Relaxed structures: CoNiGeSi

A uniaxial stress strained CoNiGeSi along [100]. Positive strain is tensile. Indices refer to the conventional cell of the ordered crystal (Pmn21). The atoms and the rest of the lattice relaxed, so that the only stress is the imposed one.

CoNiGeSi (Pmn21), -0.75% uniaxial strain along [100], relaxed in PBE (VASP):
{"group": "Pmn2_1", "cell": {"a": 3.228, "b": 5.336, "c": 5.89}, "sites": [["Co", "2a", 0, 0.7649, 0.8071], ["Ge", "2a", 0, 0.4363, 0.0741], ["Ni", "2a", 0, 0.2451, 0.6934], ["Si", "2a", 0, 0.9418, 0.4254]]}

CoNiGeSi (Pmn21), -1.5% uniaxial strain along [100], relaxed in PBE (VASP):
{"group": "Pmn2_1", "cell": {"a": 3.203, "b": 5.357, "c": 5.903}, "sites": [["Co", "2a", 0, 0.7649, 0.8073], ["Ge", "2a", 0, 0.4366, 0.073], ["Ni", "2a", 0, 0.2447, 0.6933], ["Si", "2a", 0, 0.9418, 0.4264]]}

CoNiGeSi (Pmn21), -2.25% uniaxial strain along [100], relaxed in PBE (VASP):
{"group": "Pmn2_1", "cell": {"a": 3.179, "b": 5.378, "c": 5.914}, "sites": [["Co", "2a", 0, 0.7649, 0.8076], ["Ge", "2a", 0, 0.437, 0.0719], ["Ni", "2a", 0, 0.2443, 0.6931], ["Si", "2a", 0, 0.9419, 0.4274]]}

CoNiGeSi (Pmn21), -2.25% uniaxial strain along [100], other dimensions held, relaxed in PBE (VASP):
{"group": "Pmn2_1", "cell": {"a": 3.179, "b": 5.316, "c": 5.878}, "sites": [["Co", "2a", 0, 0.7651, 0.8077], ["Ge", "2a", 0, 0.436, 0.0726], ["Ni", "2a", 0, 0.2455, 0.6929], ["Si", "2a", 0, 0.9412, 0.4267]]}
